Relaxed structures: CO2

In CO2, every O atom was replaced by S or Se. Each began in the structure of CO2, and the atoms and the lattice relaxed within its symmetry.

CO2 (R-3c), relaxed in HSE06+D3 (VASP):
{"group": "R-3c", "cell": {"a": 10.058, "c": 12.413}, "sites": [["C", "6b", 0, 0, 0], ["C", "18e", 0, 0.2528, 0.25], ["O", "12c", 0, 0, 0.0936], ["O", "36f", 0.0194, 0.475, 0.8792]]}

CO2 (R-3c), relaxed in rev-vdW-DF2 (VASP):
{"group": "R-3c", "cell": {"a": 9.858, "c": 12.18}, "sites": [["C", "6b", 0, 0, 0], ["C", "18e", 0, 0.2523, 0.25], ["O", "12c", 0, 0, 0.0964], ["O", "36f", 0.0179, 0.4777, 0.8787]]}

CO2 (R-3c), relaxed in r2SCAN+D3(BJ) (VASP):
{"group": "R-3c", "cell": {"a": 9.683, "c": 11.98}, "sites": [["C", "6b", 0, 0, 0], ["C", "18e", 0, 0.2528, 0.25], ["O", "12c", 0, 0, 0.0974], ["O", "36f", 0.0166, 0.478, 0.8785]]}

CS2 (R-3c), relaxed in HSE06+D3 (VASP):
{"group": "R-3c", "cell": {"a": 12.535, "c": 16.027}, "sites": [["C", "6b", 0, 0, 0], ["C", "18e", 0, 0.2495, 0.25], ["S", "12c", 0, 0, 0.0962], ["S", "36f", 0.0199, 0.4814, 0.8752]]}

CS2 (R-3c), relaxed in rev-vdW-DF2 (VASP):
{"group": "R-3c", "cell": {"a": 11.868, "c": 15.096}, "sites": [["C", "6b", 0, 0, 0], ["C", "18e", 0, 0.2504, 0.25], ["S", "12c", 0, 0, 0.103], ["S", "36f", 0.0144, 0.4853, 0.8736]]}

CS2 (R-3c), relaxed in r2SCAN+D3(BJ) (VASP):
{"group": "R-3c", "cell": {"a": 11.943, "c": 15.149}, "sites": [["C", "6b", 0, 0, 0], ["C", "18e", 0, 0.2514, 0.25], ["S", "12c", 0, 0, 0.102], ["S", "36f", 0.0141, 0.4834, 0.8741]]}

CSe2 (R-3c), relaxed in HSE06+D3 (VASP):
{"group": "R-3c", "cell": {"a": 13.07, "c": 16.669}, "sites": [["C", "6b", 0, 0, 0], ["C", "18e", 0, 0.2498, 0.25], ["Se", "12c", 0, 0, 0.1011], ["Se", "36f", 0.0161, 0.4845, 0.8738]]}

CSe2 (R-3c), relaxed in rev-vdW-DF2 (VASP):
{"group": "R-3c", "cell": {"a": 12.304, "c": 15.85}, "sites": [["C", "6b", 0, 0, 0], ["C", "18e", 0, 0.2503, 0.25], ["Se", "12c", 0, 0, 0.1076], ["Se", "36f", 0.0106, 0.4901, 0.8721]]}
